Relaxed structures: AgGaSe2

In AgGaSe2, one Se atom in 20 was replaced by S or Sb. All runs used one cell of 40 atoms, in which the atoms and the lattice relaxed.

S substituting for Se in AgGaSe2 (I-42d), 1 in 20, relaxed in r2SCAN:
40
Lattice="-8.9912 -3.0057 -5.4874 -2.9998 9.0194 -5.4842 8.9837 3.0064 -5.476" pbc="T T T"
Ag -3.015 6.004 -13.709
Ga -0.052 9.028 -13.669
Se -1.511 4.302 -12.348
Se -4.507 7.716 -12.343
Se 1.47 7.714 -12.327
Ag -0.043 0.02 -10.959
Ga -3.004 2.998 -10.956
Ag -0.008 5.984 -10.964
Ga -2.969 9.023 -11.008
Ga 2.979 9.023 -10.964
Ag -6.023 6.057 -10.929
Se -10.317 4.523 -9.596
Se -4.306 4.524 -9.603
Se 1.666 4.5 -9.56
Se -1.678 7.531 -9.608
Se 4.286 7.511 -9.599
Se 1.668 10.56 -9.637
Se -1.682 1.537 -9.549
Ga -3.012 0.006 -8.234
Ag -5.996 3.019 -8.225
Ga -2.983 6.019 -8.238
Ga 2.994 6.011 -8.209
Ag 0.025 9.036 -8.233
Ag 0.103 2.924 -8.1
Se -7.494 -1.314 -6.856
S 1.491 1.205 -6.85
Se -1.47 4.71 -6.872
Se -4.492 7.317 -6.863
Se -4.509 1.308 -6.846
Se 4.481 4.683 -6.834
Se 1.506 7.341 -6.839
Ag 2.872 2.932 -5.596
Ga -6.01 0.002 -5.47
Ag -2.994 3.027 -5.514
Ga -0.002 6.031 -5.474
Se -1.277 1.518 -4.161
Se -4.719 -1.481 -4.06
Se 1.32 4.511 -4.128
Ag -2.952 0.035 -2.754
Ga 0.013 3.006 -2.754

S substituting for Se in AgGaSe2 (I-42d), 1 in 20, relaxed in PBE:
40
Lattice="-9.0419 -3.0197 -5.6223 -3.0184 9.0609 -5.6162 9.0296 3.0201 -5.6027" pbc="T T T"
Ag -3.045 6.03 -14.037
Ga -0.06 9.077 -13.993
Se -1.526 4.348 -12.639
Se -4.535 7.737 -12.638
Se 1.472 7.734 -12.621
Ag -0.036 0.015 -11.22
Ga -3.026 3.012 -11.22
Ag -0.006 6.011 -11.223
Ag -6.049 6.077 -11.198
Ga 2.993 9.065 -11.223
Se 1.654 10.601 -9.857
Se -1.676 1.538 -9.787
Se -10.397 4.543 -9.822
Se -4.355 4.542 -9.828
Se 1.652 4.518 -9.787
Se 4.328 7.543 -9.829
Se -1.671 7.565 -9.842
Ga -3.032 0.008 -8.431
Ag -6.044 3.029 -8.427
Ga -3.004 6.048 -8.435
Ga 3.005 6.039 -8.405
Ag 0.012 9.074 -8.428
Ag 0.089 2.934 -8.31
Se -7.537 -1.337 -7.023
S 1.497 1.244 -7.013
Se -4.536 1.341 -7.015
Se -1.48 4.713 -7.036
Se 4.5 4.685 -6.996
Se -4.519 7.375 -7.027
Se 1.51 7.398 -7.003
Ga 0.033 0.012 -5.656
Ag 2.898 2.941 -5.712
Ga -6.041 0.005 -5.606
Ag -3.005 3.036 -5.645
Ga -0.004 6.06 -5.605
Se -1.309 1.521 -4.251
Se -4.723 -1.492 -4.17
Se 1.343 4.528 -4.229
Ag -2.981 0.028 -2.818
Ga 0.008 3.022 -2.817

Sb substituting for Se in AgGaSe2 (I-42d), 1 in 20, relaxed in r2SCAN:
40
Lattice="-9.018 -3.0022 -5.464 -2.9834 9.0411 -5.518 9.0908 3.0169 -5.5872" pbc="T T T"
Ag -2.868 6.068 -13.794
Ga 0.119 9.065 -13.849
Se 1.635 7.694 -12.496
Se -1.404 4.353 -12.378
Se -4.429 7.727 -12.421
Ag -5.922 5.989 -11.124
Ga 3.089 9.012 -11.09
Ga -2.916 3.04 -11.025
Ag 0.043 6.167 -11.038
Se 1.81 4.565 -9.789
Se -1.623 1.488 -9.666
Se -4.276 4.507 -9.66
Se -7.628 7.472 -9.733
Se 4.402 7.552 -9.665
Se 1.756 10.535 -9.711
Se -10.28 4.511 -9.64
Se -1.703 7.53 -9.613
Ag 0.026 3.146 -8.443
Ga -2.945 -0.01 -8.254
Ag -5.938 2.988 -8.281
Ga -3.006 6.024 -8.252
Ga 3.08 6.019 -8.326
Ag 0.072 9.03 -8.306
Se -7.493 -1.318 -6.875
Se -4.453 1.302 -6.888
Sb 1.553 1.539 -6.912
Se -1.507 4.678 -6.909
Se 4.582 4.724 -6.923
Se -4.505 7.326 -6.862
Se 1.536 7.28 -6.95
Ga 0.01 5.999 -5.557
Ga -5.961 -0.021 -5.519
Ga 0.009 0.056 -5.467
Ag -2.989 3.019 -5.454
Ag -2.954 9.032 -5.538
Ag 3.097 3.163 -5.401
Se 1.27 4.525 -4.093
Se -1.383 1.466 -4.033
Ag -3.105 -0.076 -2.71
Ga -0.038 2.983 -2.73

Sb substituting for Se in AgGaSe2 (I-42d), 1 in 20, relaxed in PBE:
40
Lattice="-9.0701 -3.0204 -5.5997 -3.0042 9.0905 -5.6463 9.1339 3.0319 -5.7088" pbc="T T T"
Ga 0.105 9.113 -14.165
Ag -2.909 6.096 -14.121
Se 1.629 7.714 -12.777
Se -1.424 4.396 -12.679
Se -4.465 7.744 -12.71
Ag -5.962 6.021 -11.368
Ga -2.935 3.054 -11.283
Ag 0.039 6.175 -11.3
Ga 3.095 9.06 -11.346
Se 1.787 4.583 -9.996
Se -7.658 7.517 -9.954
Se -1.617 1.49 -9.889
Se -10.362 4.533 -9.866
Se -4.322 4.529 -9.884
Se 4.439 7.588 -9.897
Se 1.733 10.59 -9.931
Se -1.69 7.566 -9.846
Ag 0.002 3.167 -8.622
Ag -5.979 3.007 -8.471
Ga 3.088 6.059 -8.514
Ag 0.056 9.08 -8.496
Ga -2.971 -0.016 -8.445
Ga -3.025 6.06 -8.449
Sb 1.552 1.565 -7.076
Se -1.525 4.691 -7.062
Se 4.603 4.734 -7.084
Se 1.539 7.352 -7.105
Se -7.543 -1.35 -7.034
Se -4.487 1.327 -7.049
Se -4.539 7.392 -7.032
Ga 0.007 6.037 -5.682
Ag -2.978 9.068 -5.662
Ga -6.001 -0.025 -5.646
Ga 0.012 0.05 -5.601
Ag -3.007 3.024 -5.589
Ag 3.12 3.179 -5.542
Se 1.303 4.548 -4.195
Se -1.403 1.476 -4.138
Ag -3.118 -0.067 -2.788
Ga -0.034 2.999 -2.797
